Relaxed structures: Hf4Se3Te5

Biaxial strain was applied to a sheet of Hf4Se3Te5 in its plane. Positive strain is tensile. Only the atoms relaxed in the strained cells.

A sheet of Hf4Se3Te5, -0.75% biaxial strain in its plane, relaxed in r2SCAN (VASP):
12
Lattice="3.8881 0 0 0 13.4476 0 0 0 16.719" pbc="T T F"
Te 1.944 2.247 6.527
Te 0 12.321 6.546
Te 0 5.623 6.605
Te 1.944 8.948 6.651
Hf 1.944 0.015 8.354
Hf 0 3.341 8.371
Hf 1.944 6.675 8.435
Hf 0 10.14 8.423
Se 0 1.112 9.815
Se 1.944 4.41 9.841
Se 1.944 11.27 9.853
Te 0 7.86 10.197

A sheet of Hf4Se3Te5, -0.75% biaxial strain in its plane, relaxed in PBEsol (GPAW):
12
Lattice="3.7728 0 0 0 13.1306 0 0 0 16.719" pbc="T T F"
Te 1.886 2.191 6.499
Te 0 12.029 6.509
Te 0 5.479 6.551
Te 1.886 8.73 6.591
Hf 1.886 0.014 8.367
Hf 0 3.265 8.383
Hf 1.886 6.52 8.422
Hf 0 9.896 8.412
Se 0 1.09 9.875
Se 1.886 4.326 9.892
Se 1.886 10.996 9.897
Te 0 7.682 10.219

A sheet of Hf4Se3Te5, +0.75% biaxial strain in its plane, relaxed in r2SCAN (VASP):
12
Lattice="3.9468 0 0 0 13.6508 0 0 0 16.719" pbc="T T F"
Te 1.973 2.282 6.555
Te 0 5.704 6.63
Te 0 12.513 6.57
Te 1.973 9.085 6.676
Hf 1.973 0.014 8.358
Hf 0 3.388 8.377
Hf 1.973 6.771 8.433
Hf 0 10.297 8.42
Se 0 1.128 9.791
Se 1.973 4.478 9.816
Se 1.973 11.44 9.827
Te 0 7.978 10.166

A sheet of Hf4Se3Te5, +0.75% biaxial strain in its plane, relaxed in PBEsol (GPAW):
12
Lattice="3.8298 0 0 0 13.3291 0 0 0 16.719" pbc="T T F"
Te 1.915 2.223 6.527
Te 0 12.218 6.536
Te 0 5.559 6.578
Te 1.915 8.864 6.618
Hf 1.915 0.014 8.371
Hf 0 3.315 8.386
Hf 1.915 6.617 8.42
Hf 0 10.048 8.411
Se 0 1.107 9.849
Se 1.915 4.391 9.865
Se 1.915 11.16 9.869
Te 0 7.797 10.188

A sheet of Hf4Se3Te5, +1.5% biaxial strain in its plane, relaxed in r2SCAN (VASP):
12
Lattice="3.9762 0 0 0 13.7525 0 0 0 16.719" pbc="T T F"
Te 1.988 2.299 6.569
Te 0 5.745 6.642
Te 0 12.609 6.582
Te 1.988 9.152 6.688
Hf 1.988 0.014 8.361
Hf 0 3.413 8.379
Hf 1.988 6.82 8.432
Hf 0 10.375 8.418
Se 0 1.137 9.78
Se 1.988 4.513 9.804
Se 1.988 11.525 9.813
Te 0 8.037 10.151

A sheet of Hf4Se3Te5, +1.5% biaxial strain in its plane, relaxed in PBEsol (GPAW):
12
Lattice="3.8583 0 0 0 13.4283 0 0 0 16.719" pbc="T T F"
Te 1.929 2.239 6.541
Te 0 12.312 6.549
Te 0 5.599 6.592
Te 1.929 8.93 6.631
Hf 1.929 0.014 8.373
Hf 0 3.339 8.387
Hf 1.929 6.665 8.42
Hf 0 10.124 8.41
Se 0 1.115 9.836
Se 1.929 4.422 9.851
Se 1.929 11.242 9.855
Te 0 7.855 10.173
